Relaxed structures: KCN

In KCN, every K atom was replaced by Li, Na or Rb. Each began in the structure of KCN, and the atoms and the lattice relaxed within its symmetry.

KCN (Cc), relaxed in PBEsol (VASP) (doubtful):
{"group": "Cc", "cell": {"a": 7.352, "b": 4.303, "c": 8.967, "beta": 107.04}, "sites": [["C", "4a", 0.2346, 0.2848, 0.6974], ["K", "4a", 0.4975, 0.2815, 0.4939], ["N", "4a", 0.2724, 0.2084, 0.8293]]}

KCN (Cc), relaxed in LDA (GPAW):
{"group": "Cc", "cell": {"a": 7.073, "b": 4.171, "c": 8.827, "beta": 108.33}, "sites": [["C", "4a", 0.2397, 0.2831, 0.6967], ["K", "4a", 0.4975, 0.2838, 0.4944], ["N", "4a", 0.2672, 0.208, 0.8295]]}

LiCN (R3m), relaxed in PBEsol (VASP):
{"group": "R3m", "cell": {"a": 3.48, "c": 12.036}, "sites": [["C", "3a", 0, 0, 0.0368], ["Li", "3a", 0, 0, 0.8606], ["N", "3a", 0, 0, 0.1348]]}

NaCN (Cc), relaxed in PBEsol (VASP) (doubtful):
{"group": "Cc", "cell": {"a": 6.412, "b": 3.797, "c": 8.315, "beta": 106.6}, "sites": [["C", "4a", 0.2357, 0.298, 0.6946], ["N", "4a", 0.2725, 0.2021, 0.8346], ["Na", "4a", 0.4963, 0.2824, 0.4915]]}

RbCN (Cc), held on the lattice of KCN, relaxed in PBEsol (VASP) (doubtful):
{"group": "Cc", "cell": {"a": 7.355, "b": 4.305, "c": 8.96, "beta": 107.0}, "sites": [["C", "4a", 0.2355, 0.3116, 0.702], ["N", "4a", 0.2686, 0.1705, 0.8196], ["Rb", "4a", 0.0004, 0.1873, 0.999]]}
